Crystal record: VRuCo2 (P4/mmm)

The starting structure is a calculated one from the Alexandria database (agm001229995).

VASP relaxed the cell in PBEsol, with PBE PAW potentials (V_sv, Co, Ru_pv), a 500 eV cutoff, Gaussian smearing of 0.1 eV. That geometry also served for the hybrid HSE06 (VASP) and r2SCAN+SOC (VASP). A copy was also relaxed with the machine-learned potential PET-OMat-S.

Computing times, on virtual CPUs of a shared Intel Xeon server
Method | k-points | One run
PBEsol (VASP) | 10×10×10 | not given
r2SCAN (VASP) | 10×10×10 | not given
r2SCAN+SOC (VASP) | 10×10×10 | not given
TM (VASP) | 10×10×10 | not given
HSE06 (VASP) | 10×10×10 | not given
HSEsol (VASP) | 10×10×10 | not given
RPA@PBEsol (VASP) | n/a | not given
PET-OMat-S | n/a | under 1 s on 1 CPU
PBEsol+DMFT (w2dynamics) | 16×16×16 | 17 min on 8 CPUs
One run is the wall time to compute the 4-atom cell from scratch, at fixed geometry with those k-points, plus any analysis of its bands, orbitals and charges, which differs between methods. HSE06 (VASP) takes its exact exchange from every second k-point along each axis. HSEsol (VASP) takes its exact exchange from every second k-point along each axis. The RPA's time for a cell covers about twenty starts of its program, on the primitive cell and several k-meshes, which count as one run. DMFT's k-points and times are for primitive cells, which can have fewer atoms, and one run covers its bands and all the iterations of its loop.

The properties listed below are for a state with no moment on Co. The Fermi velocity is from interpolated bands, which at times puts it 10 to 20% too low. HSE06 tends to make a metal's bands too wide and its moments too large, so a GGA is often nearer to measurement. The density of states is a broadened average over interpolated bands, and can be 20% or more from the value at the Fermi level itself.

Property | Method and value
Formation energy (eV/atom) | PBEsol gives −0.170, PET-OMat-S gives −0.141
Volume per atom (Å³) | PBEsol gives 11.38, PET-OMat-S gives 11.81
Bulk modulus (GPa) | PBEsol gives 286, PET-OMat-S gives 236
Density of states at E_F (states/eV per atom) | PBEsol gives 0.98, HSE06 gives 0.51, r2SCAN+SOC gives 0.88
Shear modulus (GPa) | PBEsol gives 152, PET-OMat-S gives 137
Debye temperature from elasticity (K) | PBEsol gives 579, PET-OMat-S gives 551
Highest phonon at Γ (cm⁻¹) | PBEsol gives 246, PET-OMat-S gives 241
Mean Fermi velocity (10⁵ m/s) | PBEsol gives 3.3, HSE06 gives 5.5

It has no band gap in PBEsol, and the states at the Fermi level are mainly Co d and Ru d. It has none in HSE06 or HSEsol either. Dynamical mean-field theory (PBEsol+DMFT in w2dynamics; U = 7.3 eV and J = 0.88 eV on Co d; U = 4.7 eV and J = 0.62 eV on Ru d; U = 4.9 eV and J = 0.64 eV on V d) describes the paramagnet at 600 K. Such results depend on U and J. The paramagnet is a Fermi liquid. It has a mass enhancement of 1.4 and no large unscreened d moment.

At 0 K, PBEsol finds no imaginary vibration at the zone centre. The RPA's numerical error is about 5 meV per atom in a crystal with a clear gap and 15 in one without (40 in a magnetic metal), or at times three times that, so it doesn't resolve smaller differences. Its formation energies count from magnetic elements whose own energies can be 0.1 to 0.2 eV per atom off. In RPA@PBEsol (VASP), at the PBEsol geometry and so with some strain energy, this crystal's formation energy from the elements is −0.079 eV/atom.

The crystal is tetragonal (P4/mmm). Its primitive cell in POSCAR format:
VRuCo2
1.0
3.5542 0 0
0 3.5542 0
0 0 3.6037
V Co Ru
1 2 1
Direct
0 0 0
0 0.5 0.5
0.5 0 0.5
0.5 0.5 0